Relaxed structures: HgZnSSe

In HgZnSSe, every Hg atom was replaced by Ca, Sn or Pb. Each began in the structure of HgZnSSe, and the atoms and the lattice relaxed within its symmetry.

CaZnSSe (P63mc), relaxed in PBEsol (VASP):
{"group": "P6_3mc", "cell": {"a": 4.203, "c": 13.777}, "sites": [["Ca", "2a", 0, 0, 0.4942], ["S", "2b", "1/3", "2/3", 0.4231], ["Se", "2a", 0, 0, 0.202], ["Zn", "2b", "1/3", "2/3", 0.2557]]}

CaZnSSe (P63mc), relaxed in r2SCAN (VASP):
{"group": "P6_3mc", "cell": {"a": 4.241, "c": 13.852}, "sites": [["Ca", "2a", 0, 0, 0.4939], ["S", "2b", "1/3", "2/3", 0.4231], ["Se", "2a", 0, 0, 0.202], ["Zn", "2b", "1/3", "2/3", 0.2559]]}

CaZnSSe (P63mc), relaxed in SCAN (VASP):
{"group": "P6_3mc", "cell": {"a": 4.228, "c": 13.822}, "sites": [["Ca", "2a", 0, 0, 0.4942], ["S", "2b", "1/3", "2/3", 0.423], ["Se", "2a", 0, 0, 0.2021], ["Zn", "2b", "1/3", "2/3", 0.2557]]}

CaZnSSe (P63mc), relaxed in vdW-DF-C09 (SIESTA):
{"group": "P6_3mc", "cell": {"a": 4.246, "c": 13.73}, "sites": [["Ca", "2a", 0, 0, 0.493], ["S", "2b", "1/3", "2/3", 0.4254], ["Se", "2a", 0, 0, 0.2011], ["Zn", "2b", "1/3", "2/3", 0.2554]]}

SnZnSSe (P63mc), unstable to distortion according to a learned potential, relaxed in PBEsol (VASP):
{"group": "P6_3mc", "cell": {"a": 3.942, "c": 16.005}, "sites": [["S", "2b", "1/3", "2/3", 0.4096], ["Se", "2a", 0, 0, 0.2103], ["Sn", "2a", 0, 0, 0.4974], ["Zn", "2b", "1/3", "2/3", 0.2577]]}

SnZnSSe (P63mc), unstable to distortion according to a learned potential, relaxed in r2SCAN (VASP):
{"group": "P6_3mc", "cell": {"a": 3.952, "c": 16.56}, "sites": [["S", "2b", "1/3", "2/3", 0.4093], ["Se", "2a", 0, 0, 0.2144], ["Sn", "2a", 0, 0, 0.4936], ["Zn", "2b", "1/3", "2/3", 0.2577]]}

SnZnSSe (P63mc), unstable to distortion according to a learned potential, relaxed in SCAN (VASP):
{"group": "P6_3mc", "cell": {"a": 3.95, "c": 16.211}, "sites": [["S", "2b", "1/3", "2/3", 0.4095], ["Se", "2a", 0, 0, 0.2121], ["Sn", "2a", 0, 0, 0.4962], ["Zn", "2b", "1/3", "2/3", 0.2572]]}

SnZnSSe (P63mc), unstable to distortion according to a learned potential, relaxed in vdW-DF-C09 (SIESTA):
{"group": "P6_3mc", "cell": {"a": 3.986, "c": 15.98}, "sites": [["S", "2b", "1/3", "2/3", 0.41], ["Se", "2a", 0, 0, 0.2072], ["Sn", "2a", 0, 0, 0.0001], ["Zn", "2b", "1/3", "2/3", 0.2577]]}

PbZnSSe (P63mc), unstable to distortion according to a learned potential, relaxed in HSE06 (VASP):
{"group": "P6_3mc", "cell": {"a": 4.088, "c": 15.844}, "sites": [["Pb", "2a", 0, 0, 0.4981], ["S", "2b", "1/3", "2/3", 0.4107], ["Se", "2a", 0, 0, 0.2104], ["Zn", "2b", "1/3", "2/3", 0.2558]]}

PbZnSSe (P63mc), unstable to distortion according to a learned potential, relaxed in PBEsol (VASP):
{"group": "P6_3mc", "cell": {"a": 4.035, "c": 15.633}, "sites": [["Pb", "2a", 0, 0, 0.5], ["S", "2b", "1/3", "2/3", 0.4093], ["Se", "2a", 0, 0, 0.2093], ["Zn", "2b", "1/3", "2/3", 0.2564]]}

PbZnSSe (P63mc), unstable to distortion according to a learned potential, relaxed in SCAN (VASP):
{"group": "P6_3mc", "cell": {"a": 4.04, "c": 15.786}, "sites": [["Pb", "2a", 0, 0, 0.4998], ["S", "2b", "1/3", "2/3", 0.409], ["Se", "2a", 0, 0, 0.2105], ["Zn", "2b", "1/3", "2/3", 0.2558]]}

PbZnSSe (P63mc), unstable to distortion according to a learned potential, relaxed in vdW-DF-C09 (SIESTA):
{"group": "P6_3mc", "cell": {"a": 4.081, "c": 15.675}, "sites": [["Pb", "2a", 0, 0, 0.0017], ["S", "2b", "1/3", "2/3", 0.4095], ["Se", "2a", 0, 0, 0.2073], ["Zn", "2b", "1/3", "2/3", 0.2564]]}

SnZnSSe (P63mc), held on the lattice of HgZnSSe, relaxed in HSE06 (VASP):
{"group": "P6_3mc", "cell": {"a": 4.104, "c": 13.461}, "sites": [["S", "2b", "1/3", "2/3", 0.4166], ["Se", "2a", 0, 0, 0.2135], ["Sn", "2a", 0, 0, 0.4976], ["Zn", "2b", "1/3", "2/3", 0.2473]]}

SnZnSSe (P63mc), held on the lattice of HgZnSSe, relaxed in PBEsol (VASP):
{"group": "P6_3mc", "cell": {"a": 4.065, "c": 13.36}, "sites": [["S", "2b", "1/3", "2/3", 0.4155], ["Se", "2a", 0, 0, 0.2134], ["Sn", "2a", 0, 0, 0.4994], ["Zn", "2b", "1/3", "2/3", 0.2467]]}

SnZnSSe (P63mc), held on the lattice of HgZnSSe, relaxed in r2SCAN (VASP):
{"group": "P6_3mc", "cell": {"a": 4.088, "c": 13.466}, "sites": [["S", "2b", "1/3", "2/3", 0.4153], ["Se", "2a", 0, 0, 0.2139], ["Sn", "2a", 0, 0, 0.4987], ["Zn", "2b", "1/3", "2/3", 0.247]]}

SnZnSSe (P63mc), held on the lattice of HgZnSSe, relaxed in SCAN (VASP):
{"group": "P6_3mc", "cell": {"a": 4.071, "c": 13.397}, "sites": [["S", "2b", "1/3", "2/3", 0.4147], ["Se", "2a", 0, 0, 0.2151], ["Sn", "2a", 0, 0, 0.4995], ["Zn", "2b", "1/3", "2/3", 0.2457]]}

SnZnSSe (P63mc), held on the lattice of HgZnSSe, relaxed in vdW-DF-C09 (SIESTA):
{"group": "P6_3mc", "cell": {"a": 4.103, "c": 13.412}, "sites": [["S", "2b", "1/3", "2/3", 0.4151], ["Se", "2a", 0, 0, 0.2144], ["Sn", "2a", 0, 0, 0.0003], ["Zn", "2b", "1/3", "2/3", 0.2453]]}
